Relaxed structures: Fe2SbTe

Superlattices of Fe2SbTe and Fe2SbSe were built with (0001) interfaces. Each has n planes of Te and then n of Se, and n was varied. Each stands free: its atoms and lattice relaxed, so the two kinds of layer share one in-plane lattice. The two pure crystals are given unstrained, in the same structure.

Fe4Sb2TeSe (P-6m2), 2 + 2 superlattice, spin-polarized, relaxed in PBEsol (GPAW):
{"group": "P-6m2", "cell": {"a": 3.909, "c": 19.697}, "sites": [["Fe", "2i", "2/3", "1/3", 0.0637], ["Fe", "2i", "2/3", "1/3", 0.183], ["Fe", "2i", "2/3", "1/3", 0.3103], ["Fe", "2i", "2/3", "1/3", 0.4365], ["Sb", "1c", "1/3", "2/3", 0], ["Sb", "1d", "1/3", "2/3", 0.5], ["Sb", "2h", "1/3", "2/3", 0.2462], ["Se", "2g", 0, 0, 0.1227], ["Te", "2g", 0, 0, 0.3729]]}
